Crystal record: Sb4GaVSe10 (Cm)

Sb4GaVSe10 was modelled from Sb4GaVO10 (Cm; itself made from Bi2GeO5 by substitution) by replacing O by Se.

Structure relaxed by PBE in the program VASP. Relaxed separately: the machine-learned potential PET-MAD-S 1.6.

Computing times, on virtual CPUs of a shared server
Method | k-points | One run
PBE (VASP) | 4×4×4 | 3.5 min on 8 CPUs
PET-MAD-S 1.6 | n/a | under 1 s on 1 CPU
One run is the wall time to compute the 16-atom cell from scratch, at fixed geometry with those k-points, plus any analysis of its bands, orbitals and charges, which differs between methods.

An atom moved by 0.9 Å as the cell relaxed, so its bonds may not be those that it was built with.

Property | PBE | PET-MAD-S 1.6
Band gap (eV) | 0.13 | n/a
Formation energy (eV/atom) | −0.252 | n/a
Volume per atom (Å³) | 29.59 | 28.88
Bulk modulus (GPa) | n/a | 16
Highest TO phonon at Γ (cm⁻¹) | n/a | 343

mBJ in the program VASP has no result, as it failed a test of convergence.

At 0 K, local-orbital PBE in the program CP2K finds a vibration that is very soft or unstable.

The crystal is monoclinic (Cm). Its primitive cell in extended XYZ format, in Å:
16
Lattice="-7.7188 -6.4223 -0.0383 10.0258 -0.5572 -0.0383 -0.023 0.0697 6.8942" pbc="T T T"
Se 5.318 -2.259 6.495
Se -3.206 -4.535 2.99
Se 5.277 -1.731 2.99
Se -2.924 -4.983 6.495
Se 3.643 -5.046 0.857
Se -1.622 -2.013 4.395
Se 0.856 -2.59 0.47
Se 1.454 -4.4 3.842
Se 0.082 -6.223 0.857
Se 2.502 -0.649 4.395
V 1.504 -4.549 1.482
Ga 0.735 -2.224 4.821
Sb -5.082 -4.394 5.076
Sb 7.295 -2.689 1.54
Sb -4.256 -6.507 1.54
Sb 6.699 -0.499 5.076